Relaxed structures: AgBiS2

In AgBiS2, every Bi atom was replaced by As, In or Sb. Each began in the structure of AgBiS2, and the atoms and the lattice relaxed within its symmetry.

AgAsS2 (R-3m), unstable to distortion according to a learned potential, relaxed in PBE (VASP):
{"group": "R-3m", "cell": {"a": 3.743, "c": 19.01}, "sites": [["Ag", "3a", 0, 0, 0], ["As", "3b", 0, 0, 0.5], ["S", "6c", 0, 0, 0.2439]]}

AgInS2 (R-3m), relaxed in PBE (VASP):
{"group": "R-3m", "cell": {"a": 3.82, "c": 19.32}, "sites": [["Ag", "3a", 0, 0, 0], ["In", "3b", 0, 0, 0.5], ["S", "6c", 0, 0, 0.2451]]}

AgInS2 (R-3m), held on the lattice of AgBiS2, relaxed in PBE (VASP):
{"group": "R-3m", "cell": {"a": 4.047, "c": 19.082}, "sites": [["Ag", "3a", 0, 0, 0], ["In", "3b", 0, 0, 0.5], ["S", "6c", 0, 0, 0.2437]]}
